Relaxed structures: ZrNBr

Sheets with different numbers of (001) layers were taken from layered ZrNBr, stacked as in the bulk. Each sheet stands free in vacuum, and its atoms and in-plane lattice relaxed.

A sheet of ZrNBr (Pmmn), 1 layer, relaxed in PBE+D3(BJ) (VASP):
6
Lattice="3.603 0 0 0 4.1039 0 0 0 18.9412" pbc="T T F"
Br 0 0 6.489
Zr 1.801 0 8.583
N 1.801 2.052 9.189
N 0 0 9.753
Zr 0 2.052 10.358
Br 1.801 2.052 12.453

A sheet of ZrNBr (Pmmn), 2 layers, relaxed in PBE+D3(BJ) (VASP):
12
Lattice="3.6029 0 0 0 4.1058 0 0 0 27.6085" pbc="T T F"
Br 0 0 6.482
Zr 1.801 0 8.576
N 1.801 2.053 9.179
N 0 0 9.746
Zr 0 2.053 10.348
Br 1.801 2.053 12.436
Br 0 0 15.173
Zr 1.801 0 17.26
N 1.801 2.053 17.863
N 0 0 18.43
Zr 0 2.053 19.032
Br 1.801 2.053 21.126
